Orthorhombic Si8CGe7 from first principles

The starting structure is that of SiGe (F-43m), with 1/8 of the Ge replaced by C in one ordered arrangement.

Structure relaxed by r2SCAN in the program VASP. Relaxed separately: the machine-learned potential MACE-MPA-0.

Computing times, on virtual CPUs of a shared server
Method | k-points | One run
r2SCAN (VASP) | 9×4×4 | not given
r2SCAN (GPAW) | 9×4×4 | 12 min on 8 CPUs
TPSS (VASP) | 9×4×4 | not given
MACE-MPA-0 | n/a | under 1 s on 1 CPU
One run is the wall time to compute the 16-atom cell from scratch, at fixed geometry with those k-points, plus any analysis of its bands, orbitals and charges, which differs between methods.

The density of states is a broadened average over interpolated bands, and can be 20% or more from the value at the Fermi level itself. The formation energy's elemental references include diamond-cubic C.

The crystal is orthorhombic (Amm2). Its primitive cell in extended XYZ format, in Å:
16
Lattice="3.8215 0 0 0 7.6218 5.3923 0 -7.6218 5.3923" pbc="T T T"
C 0 0 2.662
Si 0 1.619 1.586
Si 1.911 0 9.447
Si 0 -1.9 6.634
Si 1.911 -3.917 4.106
Si 0 1.9 6.634
Si 1.911 0 3.692
Si 0 -1.619 1.586
Si 1.911 3.917 4.106
Ge 1.911 -5.812 5.561
Ge 0 0 8.062
Ge 1.911 -1.85 5.229
Ge 0 -3.794 2.699
Ge 1.911 1.85 5.229
Ge 1.911 5.812 5.561
Ge 0 3.794 2.699

Property | r2SCAN | MACE-MPA-0
Formation energy (eV/atom) | 0.111 | 0.138
Bulk modulus (GPa) | n/a | 71
Density of states within 0.4 eV of E_F (states/eV per atom) | 0.05 | n/a

At 0 K, MACE-MPA-0 finds no imaginary vibration in a supercell of 64 atoms. In r2SCAN it is unstable against its elements.